Computed properties of Hf2W2C3Si (P63/mmc)

The starting structure is that of Nb4AlC3 (P6_3/mmc), with Al replaced by Si and Nb replaced by equal parts of Hf and W in one ordered arrangement.

The geometry is from r2SCAN (our DFT code, 500 eV cutoff) under symmetry constraints. Values from PBEsol (our DFT code), the machine-learned potential MACE-MPA-0 and the hybrid HSE06 (our DFT code) follow a separate relaxation.

Computing times, on virtual CPUs of a shared AMD EPYC server
Method | k-points | One run
r2SCAN (our DFT code) | 12×12×2 | 82 s on 1 CPU
r2SCAN (GPAW) | 12×12×2 | not given
PBEsol (our DFT code) | 12×12×2 | 64 s on 1 CPU
MS-B86bl (VASP) | 12×12×2 | not given
LAK (VASP) | 12×12×2 | not given
HSE06 (our DFT code) | 11×11×2 | 50 s on 12 CPUs
MACE-MPA-0 | n/a | under 1 s on 1 CPU
One run is the wall time to compute the 16-atom cell from scratch, at fixed geometry with those k-points, plus any analysis of its bands, orbitals and charges, which differs between methods.

The formation energy's elemental references include diamond-cubic C. HSE06 tends to make a metal's bands too wide and its moments too large, so a GGA is often nearer to measurement. The density of states is a broadened average over interpolated bands, and can be 20% or more from the value at the Fermi level itself. The k-mesh alone can make changes of about 3% in the density of states, so its trend here is hardly resolved.

The crystal is hexagonal (P63/mmc). Its primitive cell in extended XYZ format, in Å:
16
Lattice="3.1688 0 0 -1.5844 2.7442 0 0 0 23.3846" pbc="T T T"
C 0 1.829 20.925
C 1.584 0.915 9.233
C 1.584 0.915 2.46
C 0 0 11.692
C 0 1.829 14.152
C 0 0 0
Si 0 1.829 5.846
Si 1.584 0.915 17.538
Hf 0 0 19.653
Hf 0 0 7.96
Hf 0 0 3.732
Hf 0 0 15.424
W 1.584 0.915 22.074
W 0 1.829 10.382
W 0 1.829 1.31
W 1.584 0.915 13.003

Property | Method and value
Formation energy (eV/atom) | r2SCAN gives −0.355, PBEsol gives −0.381, MACE-MPA-0 gives −0.383, HSE06 gives −0.316
Bulk modulus (GPa) | PBEsol gives 248, MACE-MPA-0 gives 245, HSE06 gives 253
Density of states within 0.4 eV of E_F (states/eV per atom) | r2SCAN gives 0.34, PBEsol gives 0.35, HSE06 gives 0.29
Shear modulus (GPa) | PBEsol gives 149, MACE-MPA-0 gives 115, HSE06 gives 161

At 0 K, PBEsol finds no imaginary vibration at the zone centre, though MACE-MPA-0 finds it unstable, with imaginary vibration in a supercell of 64 atoms (down to 71i cm⁻¹).